Relaxed structures: TaPt2S3Se3

One point defect at a time was put into TaPt2S3Se3: S-on-Se antisite (site 2 of 3); Pt vacancy (site 2 of 2); O interstitial. The perfect cell has 36 atoms. Its lattice was held, and the atoms relaxed.

A neutral S-on-Se antisite (site 2 of 3) in TaPt2S3Se3 (P3m1), 36-atom cell, relaxed in r2SCAN+D3(BJ):
{"group": "P3m1", "cell": {"a": 7.128, "c": 16.826}, "sites": [["Pt", "1c", "2/3", "1/3", 0.6686], ["Pt", "1c", "2/3", "1/3", 0.9911], ["Pt", "3d", 0.1666, 0.3332, 0.6693], ["Pt", "3d", 0.1667, 0.3333, 0.9911], ["S", "1a", 0, 0, 0.4173], ["S", "1b", "1/3", "2/3", 0.2488], ["S", "1b", "1/3", "2/3", 0.5957], ["S", "1b", "1/3", "2/3", 0.9176], ["S", "3d", 0.3321, 0.166, 0.5952], ["S", "3d", 0.3334, 0.1667, 0.9177], ["S", "3d", 0.3345, 0.1673, 0.2469], ["Se", "1a", 0, 0, 0.0727], ["Se", "1a", 0, 0, 0.7506], ["Se", "3d", 0.0001, 0.5001, 0.0728], ["Se", "3d", 0.0008, 0.5004, 0.4271], ["Se", "3d", 0.5004, 0.0008, 0.7503], ["Ta", "1c", "2/3", "1/3", 0.3324], ["Ta", "3d", 0.1637, 0.3275, 0.3315]]}

A neutral S-on-Se antisite (site 2 of 3) in TaPt2S3Se3 (P3m1), 36-atom cell, relaxed in rVV10:
{"group": "P3m1", "cell": {"a": 7.271, "c": 16.699}, "sites": [["Pt", "1c", "2/3", "1/3", 0.6694], ["Pt", "1c", "2/3", "1/3", 0.99], ["Pt", "3d", 0.1666, 0.3332, 0.6701], ["Pt", "3d", 0.1667, 0.3333, 0.9899], ["S", "1a", 0, 0, 0.4188], ["S", "1b", "1/3", "2/3", 0.2481], ["S", "1b", "1/3", "2/3", 0.5947], ["S", "1b", "1/3", "2/3", 0.9146], ["S", "3d", 0.332, 0.166, 0.5941], ["S", "3d", 0.3334, 0.1667, 0.9147], ["S", "3d", 0.3349, 0.1675, 0.2454], ["Se", "1a", 0, 0, 0.0738], ["Se", "1a", 0, 0, 0.7536], ["Se", "3d", 0.0002, 0.5001, 0.0739], ["Se", "3d", 0.001, 0.5005, 0.429], ["Se", "3d", 0.5004, 0.0008, 0.7533], ["Ta", "1c", "2/3", "1/3", 0.3328], ["Ta", "3d", 0.1628, 0.3256, 0.3311]]}

A neutral Pt vacancy (site 2 of 2) in TaPt2S3Se3 (P3m1), 36-atom cell, relaxed in r2SCAN+D3(BJ):
35
Lattice="3.5642 -6.1733 0 -7.1284 0 0 0 0 -16.8256" pbc="T T T"
Pt -3.712 -4.062 -16.656
Pt -0.144 -4.062 -16.624
Pt -5.487 -0.974 -16.623
Pt -1.918 -0.975 -16.645
S -1.951 -5.077 -15.381
S 1.643 -5.095 -15.405
S -3.684 -2.01 -15.411
S -0.142 -2.003 -15.386
Se -3.58 -0.077 -12.845
Se -5.009 -3.074 -12.668
Se -3.528 -5.985 -12.492
Se -1.251 -2.656 -12.039
Pt 0.433 -4.349 -11.368
Pt -5.268 -1.037 -11.3
Pt -3.14 -3.905 -11.201
S 2.327 -5.505 -10.598
S 0.07 -2.283 -10.192
S -1.447 -5.185 -10.052
S -3.643 -2.018 -9.882
Se -1.906 -3.125 -7.158
Se 1.659 -3.131 -7.167
Se -0.118 -0.04 -7.169
Se -3.675 -0.041 -7.15
Ta -3.694 -4.154 -5.554
Ta -5.466 -1.076 -5.559
Ta -0.118 -4.152 -5.539
Ta -1.901 -1.071 -5.546
S -1.907 -5.186 -4.144
S 1.662 -5.184 -4.128
S -3.685 -2.099 -4.137
S -0.119 -2.095 -4.135
Se -0.145 -6.118 -1.171
Se 3.437 -6.125 -1.189
Se -1.917 -3.039 -1.187
Se 1.619 -3.021 -1.185

A neutral Pt vacancy (site 2 of 2) in TaPt2S3Se3 (P3m1), 36-atom cell, relaxed in rVV10:
35
Lattice="3.6356 -6.2971 0 -7.2712 0 0 0 0 -16.6995" pbc="T T T"
Pt -3.776 -4.162 -16.521
Pt -0.133 -4.162 -16.489
Pt -5.586 -1.013 -16.492
Pt -1.943 -1.013 -16.513
S 1.686 -5.215 -15.252
S -3.745 -2.066 -15.257
S -1.981 -5.204 -15.216
S -0.133 -2.062 -15.232
Se -3.631 -0.07 -12.785
Se -5.131 -3.127 -12.618
Se -3.592 -6.096 -12.448
Se -1.301 -2.688 -11.984
Pt 0.424 -4.417 -11.281
Pt -5.375 -1.044 -11.222
Pt -3.222 -3.974 -11.12
S 2.352 -5.592 -10.486
S 0.064 -2.305 -10.09
S -1.497 -5.275 -9.948
S -3.715 -2.045 -9.783
Se 1.694 -3.186 -7.151
Se -1.946 -3.183 -7.136
Se -3.751 -0.036 -7.126
Se -0.123 -0.035 -7.149
Ta -3.774 -4.234 -5.506
Ta -0.12 -4.226 -5.493
Ta -5.581 -1.095 -5.513
Ta -1.939 -1.089 -5.499
S -1.947 -5.284 -4.092
S 1.692 -5.284 -4.072
S -3.762 -2.136 -4.082
S -0.124 -2.132 -4.079
Se -0.137 -6.258 -1.191
Se 3.518 -6.263 -1.21
Se -1.946 -3.121 -1.206
Se 1.66 -3.099 -1.21

A neutral O interstitial in TaPt2S3Se3 (P3m1), 36-atom cell, relaxed in r2SCAN+D3(BJ):
{"group": "P3m1", "cell": {"a": 7.128, "c": 16.826}, "sites": [["O", "1a", 0, 0, 0.1839], ["Pt", "1a", 0, 0, 0.6718], ["Pt", "1a", 0, 0, 0.9831], ["Pt", "3d", 0.5001, 0.0001, 0.6707], ["Pt", "3d", 0.5003, 0.0007, 0.9815], ["S", "1c", "2/3", "1/3", 0.2603], ["S", "1c", "2/3", "1/3", 0.5964], ["S", "1c", "2/3", "1/3", 0.9087], ["S", "3d", 0.1659, 0.3317, 0.9091], ["S", "3d", 0.1659, 0.3318, 0.5977], ["S", "3d", 0.1914, 0.3828, 0.2554], ["Se", "1b", "1/3", "2/3", 0.0635], ["Se", "1b", "1/3", "2/3", 0.4414], ["Se", "1b", "1/3", "2/3", 0.7515], ["Se", "3d", 0.3091, 0.1546, 0.4279], ["Se", "3d", 0.3344, 0.1672, 0.7519], ["Se", "3d", 0.3361, 0.1681, 0.0636], ["Ta", "1a", 0, 0, 0.2873], ["Ta", "3d", 0.5034, 0.0068, 0.3459]]}

A neutral O interstitial in TaPt2S3Se3 (P3m1), 36-atom cell, relaxed in rVV10:
{"group": "P3m1", "cell": {"a": 7.271, "c": 16.699}, "sites": [["O", "1a", 0, 0, 0.1807], ["Pt", "1a", 0, 0, 0.6724], ["Pt", "1a", 0, 0, 0.9821], ["Pt", "3d", 0.5001, 0.0001, 0.6713], ["Pt", "3d", 0.5003, 0.0007, 0.9809], ["S", "1c", "2/3", "1/3", 0.2582], ["S", "1c", "2/3", "1/3", 0.595], ["S", "1c", "2/3", "1/3", 0.9063], ["S", "3d", 0.1658, 0.3316, 0.5965], ["S", "3d", 0.1661, 0.3322, 0.9067], ["S", "3d", 0.1909, 0.3818, 0.2543], ["Se", "1b", "1/3", "2/3", 0.0656], ["Se", "1b", "1/3", "2/3", 0.443], ["Se", "1b", "1/3", "2/3", 0.7543], ["Se", "3d", 0.3101, 0.155, 0.4298], ["Se", "3d", 0.3344, 0.1672, 0.7546], ["Se", "3d", 0.3362, 0.1681, 0.0652], ["Ta", "1a", 0, 0, 0.2864], ["Ta", "3d", 0.5044, 0.0088, 0.3456]]}
